Crystal record: PbSi3C2Ge2 (P-4m2)

This crystal was built from SnSi3C2Ge2 (P-4m2; itself made from SiGe by substitution) by replacing Sn by Pb.

Method
VASP relaxed the cell in r2SCAN, with PBE PAW potentials (C, Si, Ge_d, Pb_d), a 520 eV cutoff, Gaussian smearing of 0.1 eV. A copy was also relaxed with the machine-learned potential PET-MAD-S 1.6.

Computing times, on virtual CPUs of a shared Intel Xeon server
Method | k-points | One run
r2SCAN (VASP) | 11×11×3 | not given
r2SCAN (GPAW) | 11×11×3 | 3.6 min on 4 CPUs
mTASK (VASP) | 11×11×3 | not given
HSE06 (VASP) | 12×12×4 | not given
PET-MAD-S 1.6 | n/a | under 1 s on 1 CPU
One run is the wall time to compute the 8-atom cell from scratch, at fixed geometry with those k-points, plus any analysis of its bands, orbitals and charges, which differs between methods. HSE06 (VASP) takes its exact exchange from every second k-point along each axis.

A machine-learned potential finds that this structure, once disturbed, distorts and gains at least 53 meV per atom. The formation energy's elemental references include diamond-cubic C. The density of states is a broadened average over interpolated bands, and can be 20% or more from the value at the Fermi level itself.

Structure
The crystal is tetragonal (P-4m2). Its primitive cell in extended XYZ format, in Å:
8
Lattice="3.1205 0 0 0 3.1205 0 0 0 13.7853" pbc="T T T"
C 0 1.56 5.815
C 1.56 0 7.97
Si 0 0 9.048
Si 0 0 4.737
Si 1.56 1.56 6.893
Ge 0 1.56 10.915
Ge 1.56 0 2.87
Pb 1.56 1.56 0

Stability
At 0 K, PET-MAD-S 1.6 finds it unstable, with imaginary vibration in a supercell of 32 atoms (down to 127i cm⁻¹). In r2SCAN it is unstable against its elements.

Properties
Property | r2SCAN | PET-MAD-S 1.6
Formation energy (eV/atom) | 0.102 | 0.123
Volume per atom (Å³) | 16.78 | 16.61
Density of states at E_F (states/eV per atom) | 0.16 | n/a

It has no band gap in r2SCAN. It has none in HSE06 either.